Computed properties of HgPb2Sn3Te5Se (Cm)

HgPb2Sn3Te5Se was built from MgPb2Sn3Te6 (C2/m) by replacing 16.7% of the Te by Se in an ordered pattern, then replacing Mg by Hg.

VASP relaxed the cell in r2SCAN, with PBE PAW potentials (Se, Sn_d, Te, Hg, Pb_d), a 450 eV cutoff, Gaussian smearing of 0.1 eV. A copy was also relaxed with PBEsol (VASP) and the machine-learned potential PET-MAD-S 1.6.

Computing times, on virtual CPUs of a shared Intel Xeon server
Method | k-points | One run
r2SCAN (VASP) | 8×4×8 | not given
r2SCAN (GPAW) | 8×4×8 | 26 min on 8 CPUs
PBEsol (VASP) | 8×4×8 | not given
HLE17 (VASP) | 8×4×8 | not given
HSE06 (VASP) | 4×2×4 | not given
PET-MAD-S 1.6 | n/a | under 1 s on 1 CPU
One run is the wall time to compute the 12-atom cell from scratch, at fixed geometry with those k-points, plus any analysis of its bands, orbitals and charges, which differs between methods.

The density of states is a broadened average over interpolated bands, and can be 20% or more from the value at the Fermi level itself.

Property | Method and value
Formation energy (eV/atom) | r2SCAN gives −0.322, PBEsol gives −0.288, PET-MAD-S 1.6 gives −0.345
Volume per atom (Å³) | r2SCAN gives 31.92, PBEsol gives 30.51, PET-MAD-S 1.6 gives 32.15
Bulk modulus (GPa) | PET-MAD-S 1.6 gives 36
Density of states within 0.4 eV of E_F (states/eV per atom) | r2SCAN gives 0.26, PBEsol gives 0.30

It has no band gap in r2SCAN.

At 0 K, PET-MAD-S 1.6 finds no imaginary vibration in a supercell of 24 atoms.

The crystal is monoclinic (Cm). Its primitive cell in POSCAR format:
HgPb2Sn3Te5Se
1.0
0 4.4471 0
-2.0295 0 8.6254
9.9689 -2.2236 0.0734
Hg Sn Se Te Pb
1 3 1 5 2
Direct
0.9903 0.9971 0.9806
0.0007 0.4995 0.0014
0.3235 0.1587 0.647
0.6677 0.8485 0.3353
0.1793 0.0845 0.3587
0.8299 0.9191 0.6598
0.1661 0.5895 0.3323
0.8397 0.4124 0.6794
0.5026 0.2461 0.0052
0.5022 0.7592 0.0044
0.3327 0.6643 0.6654
0.6652 0.3213 0.3305